Relaxed structures: HgZnTe2

In HgZnTe2, every Hg atom was replaced by Mg, Cd or Pb. Each began in the structure of HgZnTe2, and the atoms and the lattice relaxed within its symmetry.

PbZnTe2 (P-4m2), held on the lattice of HgZnTe2, relaxed in PBEsol (GPAW):
{"group": "P-4m2", "cell": {"a": 4.434, "c": 6.304}, "sites": [["Pb", "1a", 0, 0, 0], ["Te", "2g", 0, 0.5, 0.6935], ["Zn", "1c", 0.5, 0.5, 0.5]]}
